Relaxed structures from a DFT study of Al on Zr's site in ZrO2 (P21/c)

They can include metastable forms, forms that only their symmetry keeps from distorting, and reference structures, such as a clean host or a free molecule. Many lattices were held, and may come from another functional.

A supercell with the defect (1 Al, 48 O and 23 Zr atoms, charge -1), relaxed in r2SCAN:
72
Lattice="6.0116 -5.229 -5.2649 6.0116 5.229 -5.2649 9.4467 0 5.2437" pbc="T T T"
Al 13.054 0.129 -8.808
O 11.47 1.236 -8.141
O 11.894 -1.33 -7.762
O 13.688 0.826 -7.123
O 8.555 0.915 -7.091
Zr 10.285 -0.237 -6.807
Zr 15.417 -0.228 -6.802
Zr 7.325 -2.885 -6.36
Zr 7.361 2.418 -6.371
O 14.234 -1.744 -6.065
O 9.073 3.509 -6.064
O 9.042 -1.742 -6.046
O 10.932 1.268 -5.445
O 16.073 1.271 -5.394
O 16.573 -1.268 -5.151
O 11.371 -1.292 -5.146
O 6.238 -1.211 -5.146
O 6.27 4.199 -5.031
O 8.107 1.731 -4.459
O 13.261 1.703 -4.495
O 7.971 -3.618 -4.434
Zr 9.714 -2.462 -4.166
Zr 14.996 -2.397 -4.171
Zr 14.965 2.841 -4.163
Zr 4.748 2.921 -4.156
Zr 9.811 2.871 -4.156
Zr 12.049 0.205 -3.769
Zr 6.906 0.24 -3.743
Zr 17.217 0.229 -3.747
O 8.607 -0.901 -3.44
O 13.78 -0.898 -3.446
O 18.925 -0.911 -3.422
O 8.598 4.332 -3.429
O 10.469 -3.901 -2.766
O 10.495 1.339 -2.79
O 15.653 1.344 -2.769
O 5.351 1.36 -2.753
O 5.825 -1.379 -2.519
O 10.946 -1.354 -2.527
O 16.107 -1.351 -2.523
O 10.972 3.882 -2.523
O 12.797 -4.341 -1.85
O 12.841 0.916 -1.874
O 2.547 0.883 -1.844
O 7.673 0.878 -1.821
Zr 4.258 -0.233 -1.538
Zr 9.401 -0.222 -1.54
Zr 14.546 -0.216 -1.537
Zr 6.51 -2.884 -1.167
Zr 11.634 -2.827 -1.117
Zr 6.482 2.401 -1.099
Zr 11.676 2.402 -1.117
O 8.217 -1.753 -0.832
O 13.297 -1.654 -0.806
O 13.404 3.532 -0.808
O 15.046 -3.75 -0.357
O 10.102 1.278 -0.166
O 4.904 1.265 -0.122
O 15.227 1.343 -0.147
O 5.395 -1.275 0.11
O 10.524 -1.268 0.119
O 12.398 -3.508 0.791
O 7.256 1.722 0.803
O 12.449 1.736 0.77
Zr 14.177 -2.455 1.069
Zr 6.053 0.221 1.512
Zr 11.269 0.224 1.485
O 7.773 -0.888 1.814
O 12.951 -0.914 1.816
O 9.681 1.319 2.432
O 10.113 -1.344 2.763
Zr 8.566 -0.161 3.745

A supercell with the defect (1 Al, 96 O and 47 Zr atoms, charge -1), relaxed in r2SCAN:
144
Lattice="-4.2939 10.4579 -5.2507 -4.2939 -10.4579 -5.2507 -6.8705 0 10.5227" pbc="T T T"
Al -7.556 0.12 -8.775
O -9.134 1.242 -8.108
O -8.698 -1.325 -7.755
O -6.922 -4.338 -7.067
O -6.925 0.819 -7.078
Zr -10.304 -0.214 -6.806
Zr -8.102 -2.825 -6.351
Zr -8.079 2.354 -6.407
O -6.365 3.466 -6.082
O -6.365 -1.754 -6.04
O -4.711 -9.006 -5.564
O -4.538 -3.953 -5.36
O -9.672 1.284 -5.411
O -4.531 1.274 -5.367
O -4.523 6.544 -5.367
O -9.201 -1.262 -5.132
O -7.354 -3.488 -4.416
O -7.355 1.734 -4.447
O -7.335 6.991 -4.421
Zr -5.581 -7.685 -4.159
Zr -10.775 -2.404 -4.15
Zr -5.621 -2.399 -4.132
Zr -5.631 2.835 -4.149
Zr -5.556 8.138 -4.143
Zr -8.518 -5.023 -3.714
Zr -3.399 -5.013 -3.727
Zr -8.535 0.222 -3.728
Zr -3.387 0.221 -3.721
Zr -8.529 5.469 -3.729
Zr -3.391 5.463 -3.721
O -6.805 -6.119 -3.423
O -11.96 -0.894 -3.43
O -6.809 -0.871 -3.43
O -6.81 4.359 -3.443
O -10.111 1.344 -2.75
O -10.114 -3.89 -2.73
O -4.954 -3.893 -2.728
O -4.981 1.35 -2.743
O -4.961 6.596 -2.736
O -4.486 -6.611 -2.507
O -9.63 -1.351 -2.501
O -4.481 -1.348 -2.496
O -9.641 3.884 -2.493
O -4.489 3.894 -2.507
O -7.784 -4.358 -1.791
O -2.635 -4.365 -1.795
O -12.927 0.87 -1.821
O -7.795 0.874 -1.799
O -2.672 0.864 -1.81
O -7.787 6.101 -1.802
Zr -6.046 -5.457 -1.521
Zr -11.208 -0.224 -1.517
Zr -6.058 -0.217 -1.512
Zr -6.055 5.017 -1.518
Zr -8.977 -2.84 -1.085
Zr -3.787 -2.827 -1.076
Zr -8.986 2.4 -1.085
Zr -3.819 2.404 -1.094
Zr -8.966 7.62 -1.088
O -7.249 -6.953 -0.794
O -12.381 -1.741 -0.796
O -7.242 -1.743 -0.801
O -2.042 -1.737 -0.809
O -7.253 3.496 -0.806
O -2.143 3.546 -0.8
O -7.227 8.72 -0.818
O -10.548 -3.964 -0.099
O -5.381 -3.948 -0.106
O -10.558 1.258 -0.105
O -5.404 1.273 -0.108
O -10.548 6.484 -0.1
O -5.382 6.498 -0.111
O -10.066 -6.5 0.13
O -4.907 -6.488 0.12
O -10.062 -1.271 0.135
O -4.909 -1.264 0.127
O -10.106 3.931 0.141
O -4.93 3.962 0.127
O -8.197 -8.733 0.804
O -13.373 -3.48 0.836
O -8.216 -3.498 0.839
O -8.222 1.738 0.827
O -3.075 1.743 0.82
O -8.218 6.957 0.824
O -13.497 1.603 0.864
Zr -6.473 -7.613 1.1
Zr -11.666 -2.364 1.139
Zr -6.483 -2.401 1.115
Zr -11.76 2.755 1.124
Zr -6.492 2.838 1.112
Zr -9.413 -5.016 1.547
Zr -9.405 0.219 1.534
Zr -4.244 0.226 1.531
Zr -9.43 5.429 1.533
O -7.684 -6.127 1.845
O -7.671 -0.874 1.822
O -2.518 -0.882 1.824
O -12.847 4.333 1.844
O -7.686 4.354 1.824
O -12.866 -0.888 1.855
O -10.975 -3.879 2.532
O -5.826 -3.888 2.526
O -10.981 1.327 2.526
O -5.817 1.342 2.516
O -10.987 6.569 2.526
O -10.514 -6.591 2.762
O -10.496 -1.347 2.762
O -5.342 -1.345 2.757
O -10.516 3.872 2.762
O -5.352 3.882 2.753
O -10.493 9.11 2.777
O -3.459 0.897 3.428
O -8.657 -4.375 3.474
O -8.649 0.875 3.457
O -8.663 6.116 3.457
Zr -6.919 -0.225 3.74
Zr -6.923 5.019 3.74
Zr -12.073 -5.458 3.758
Zr -6.931 -5.479 3.763
Zr -12.066 -0.231 3.752
Zr -12.061 5.016 3.752
Zr -9.87 -8.126 4.187
Zr -9.835 -2.84 4.171
Zr -9.836 2.399 4.162
Zr -4.67 2.391 4.151
Zr -9.822 7.652 4.175
O -8.104 3.492 4.447
O -8.141 -7 4.491
O -8.1 -1.749 4.45
O -6.242 1.268 5.127
O -10.927 -6.475 5.392
O -10.913 -1.274 5.398
O -5.775 -1.278 5.384
O -10.93 3.982 5.389
O -10.898 9.399 5.484
O -9.079 -3.493 6.096
O -9.08 1.75 6.087
Zr -7.353 -2.388 6.385
Zr -7.343 2.835 6.368
Zr -5.092 0.217 6.772
O -8.525 -0.865 7.078
O -8.535 4.358 7.076
O -6.656 1.321 7.723
Zr -7.757 -0.172 9.029

A supercell with the defect (1 Al, 48 O and 23 Zr atoms, charge -1), relaxed in HSE06:
72
Lattice="5.9601 -5.2327 -5.182 5.9601 5.2327 -5.182 9.4124 0 5.2144" pbc="T T T"
Al 12.953 0.13 -8.654
O 11.372 1.24 -7.985
O 11.796 -1.343 -7.638
O 13.568 0.795 -6.952
O 8.46 0.881 -6.948
Zr 10.205 -0.233 -6.694
Zr 15.306 -0.228 -6.668
Zr 7.262 -2.887 -6.253
Zr 7.294 2.423 -6.262
O 8.99 -1.776 -5.965
O 14.157 -1.785 -5.97
O 9.023 3.475 -5.988
O 10.852 1.262 -5.327
O 15.964 1.264 -5.261
O 11.292 -1.29 -5.053
O 6.186 -1.219 -5.07
O 16.462 -1.267 -5.041
O 6.22 4.178 -4.969
O 13.148 1.741 -4.363
O 7.908 -3.597 -4.33
O 8.024 1.761 -4.349
Zr 9.654 -2.465 -4.084
Zr 14.898 -2.404 -4.071
Zr 14.869 2.838 -4.064
Zr 9.742 2.866 -4.074
Zr 6.855 0.23 -3.671
Zr 11.971 0.202 -3.678
Zr 17.108 0.224 -3.636
O 8.568 -0.875 -3.394
O 13.716 -0.863 -3.388
O 8.557 4.36 -3.378
O 18.825 -0.883 -3.342
O 10.404 -3.901 -2.685
O 10.425 1.342 -2.708
O 15.554 1.349 -2.668
O 5.312 1.359 -2.691
O 5.782 -1.388 -2.476
O 10.878 -1.363 -2.467
O 10.903 3.878 -2.464
O 16.009 -1.359 -2.444
O 12.7 -4.383 -1.751
O 2.506 0.853 -1.789
O 12.738 0.876 -1.775
O 7.601 0.84 -1.743
Zr 4.228 -0.231 -1.506
Zr 9.343 -0.222 -1.49
Zr 14.46 -0.217 -1.469
Zr 6.467 -2.884 -1.123
Zr 11.565 -2.831 -1.06
Zr 6.443 2.404 -1.061
Zr 11.606 2.404 -1.059
O 8.191 -1.789 -0.818
O 13.244 -1.697 -0.779
O 13.349 3.495 -0.781
O 14.968 -3.775 -0.275
O 4.878 1.26 -0.093
O 10.043 1.271 -0.115
O 15.141 1.326 -0.08
O 5.364 -1.272 0.12
O 10.468 -1.267 0.144
O 12.36 1.765 0.831
O 12.309 -3.479 0.855
O 7.195 1.757 0.851
Zr 14.096 -2.46 1.105
Zr 14.115 2.91 1.123
Zr 6.027 0.215 1.52
Zr 11.207 0.219 1.511
O 7.761 -0.855 1.792
O 12.908 -0.878 1.811
O 9.634 1.324 2.452
O 10.069 -1.351 2.754
Zr 8.532 -0.164 3.731

A supercell with the defect (1 Al, 48 O and 23 Zr atoms, charge -1), relaxed in PBEsol:
72
Lattice="5.9911 -5.2155 -5.237 5.9911 5.2155 -5.237 9.3928 0 5.191" pbc="T T T"
Al 12.998 0.129 -8.764
O 11.414 1.237 -8.079
O 11.857 -1.328 -7.738
O 13.629 0.806 -7.065
O 8.513 0.892 -7.032
Zr 10.248 -0.241 -6.775
Zr 15.363 -0.236 -6.776
Zr 7.294 -2.885 -6.32
Zr 7.322 2.407 -6.327
O 14.186 -1.764 -6.063
O 9.045 3.479 -6.053
O 9.016 -1.756 -6.034
O 10.878 1.26 -5.406
O 15.995 1.262 -5.366
O 11.332 -1.289 -5.136
O 16.51 -1.265 -5.148
O 6.227 -1.219 -5.127
O 6.257 4.159 -5.027
O 13.192 1.721 -4.459
O 7.944 -3.591 -4.396
O 8.063 1.743 -4.419
Zr 9.683 -2.449 -4.151
Zr 14.936 -2.387 -4.166
Zr 14.907 2.838 -4.158
Zr 4.73 2.908 -4.135
Zr 9.777 2.864 -4.144
Zr 11.992 0.208 -3.757
Zr 6.871 0.239 -3.722
Zr 17.133 0.233 -3.74
O 13.731 -0.875 -3.465
O 8.581 -0.88 -3.446
O 18.846 -0.892 -3.446
O 8.578 4.334 -3.432
O 10.44 1.337 -2.772
O 15.571 1.343 -2.759
O 10.419 -3.89 -2.75
O 5.319 1.358 -2.729
O 5.809 -1.378 -2.517
O 10.904 -1.358 -2.537
O 16.042 -1.351 -2.538
O 10.934 3.867 -2.531
O 12.768 0.883 -1.857
O 12.729 -4.356 -1.833
O 2.528 0.86 -1.816
O 7.627 0.852 -1.799
Zr 14.484 -0.226 -1.55
Zr 4.245 -0.239 -1.534
Zr 9.363 -0.229 -1.545
Zr 6.473 -2.883 -1.16
Zr 11.573 -2.83 -1.124
Zr 6.447 2.388 -1.098
Zr 11.613 2.386 -1.125
O 8.189 -1.769 -0.854
O 13.25 -1.683 -0.843
O 13.35 3.494 -0.846
O 14.979 -3.769 -0.349
O 10.043 1.269 -0.166
O 15.142 1.321 -0.156
O 4.874 1.257 -0.118
O 5.377 -1.272 0.092
O 10.484 -1.265 0.089
O 12.327 -3.48 0.787
O 7.208 1.738 0.808
O 12.376 1.747 0.765
Zr 14.11 -2.444 1.039
Zr 6.016 0.224 1.495
Zr 11.203 0.226 1.462
O 7.744 -0.865 1.769
O 12.898 -0.891 1.761
O 9.62 1.318 2.416
O 10.07 -1.343 2.712
Zr 8.523 -0.173 3.702
